Ag3Au2Bi (R32)

Ag3Au2Bi was derived from Au5Sb (R32; itself made from Au5Sn by substitution) by replacing Sb by Bi, then replacing 60% of the Au by Ag in an ordered pattern.

The geometry is from PBE (VASP, 450 eV cutoff) under symmetry constraints. Values from the machine-learned potential PET-OMat-S follow a separate relaxation.

Computing times, on virtual CPUs of a shared server
Method | k-points | One run
PBE (VASP) | 9×9×9 | 3.5 min on 1 CPU
PET-OMat-S | n/a | under 1 s on 1 CPU
One run is the wall time to compute the 6-atom cell from scratch, at fixed geometry with those k-points, plus any analysis of its bands, orbitals and charges, which differs between methods.

The density of states is a broadened average over interpolated bands, and can be 20% or more from the value at the Fermi level itself.

The crystal is trigonal (R32). Its primitive cell in JSON:
{"lattice_angstrom": [[1.5447, 4.8182, -2.6756], [-3.0895, 4.8182, 0.0], [1.5447, 4.8182, 2.6756]], "species": ["Bi", "Au", "Au", "Ag", "Ag", "Ag"], "fractional": [[0.0, 0.0, 0.0], [0.6706, 0.6706, 0.6706], [0.3294, 0.3294, 0.3294], [0.5, 0.1815, 0.8185], [0.8185, 0.5, 0.1815], [0.1815, 0.8185, 0.5]]}

Method | Formation energy (eV/atom) | Volume per atom (Å³) | Bulk modulus (GPa) | Density of states within 0.4 eV of E_F (states/eV per atom)
PBE | 0.025 | 19.91 | n/a | 0.31
PET-OMat-S | 0.028 | 19.97 | 84 | n/a

It has no band gap in PBE. Local-orbital LDA in the program SIESTA disagrees on the volume per atom, giving 18.06 Å³.

At 0 K, PET-OMat-S finds no imaginary vibration in a supercell of 48 atoms. In PBE it is unstable against its elements.